Trigonal AlSc2Ga3N6 from first principles

AlSc2Ga3N6 was modelled from YSc2In3N6 (P3m1; itself made from ScN by substitution) by replacing In by Ga, then replacing Y by Al.

Method
The geometry is from PBEsol (VASP, 520 eV cutoff) under symmetry constraints. Values from the machine-learned potential PET-MAD-S 1.6 follow a separate relaxation.

Computing times, on virtual CPUs of a shared server
Method | k-points | One run
PBEsol (VASP) | 12×12×2 | 3.9 min on 1 CPU
PET-MAD-S 1.6 | n/a | under 1 s on 1 CPU
One run is the wall time to compute the 12-atom cell from scratch, at fixed geometry with those k-points, plus any analysis of its bands, orbitals and charges, which differs between methods.

In PBEsol, the valence edge lies off the points of symmetry and was only roughly located, which at times puts the hole mass 10% or more off.

Structure
The crystal is trigonal (P3m1). Its primitive cell in POSCAR format:
AlSc2Ga3N6
1.0
1.5227 -2.6374 0
-3.0454 0 0
0 0 -14.6994
N Sc Al Ga
6 2 1 3
Direct
0 0 0.7416
0.3333 0.6667 0.5877
0.6667 0.3333 0.423
0 0 0.2465
0.3333 0.6667 0.083
0.6667 0.3333 0.9195
0.3333 0.6667 0.831
0.3333 0.6667 0.3344
0.6667 0.3333 0.6648
0 0 0.9997
0 0 0.5032
0.6667 0.3333 0.1656

Sc has 6 N at 2.18 to 2.20 Å; Al has 6 N at 2.09 Å; Ga has 6 N at 2.12 to 2.15 Å.

Properties
Property | Method and value
Band gap (eV) | PBEsol gives 1.32
Formation energy (eV/atom) | PBEsol gives −0.979, PET-MAD-S 1.6 gives −1.065
Volume per atom (Å³) | PBEsol gives 9.84, PET-MAD-S 1.6 gives 9.81
Bulk modulus (GPa) | PET-MAD-S 1.6 gives 238
Harmonic-mean electron mass (m_e) | PBEsol gives 0.415
Harmonic-mean hole mass (m_e) | PBEsol gives 0.68

In PBEsol the gap is indirect; the valence edge is mainly N p; the conduction edge is mainly Sc d.

Stability
At 0 K, PET-MAD-S 1.6 finds no imaginary vibration in a supercell of 48 atoms.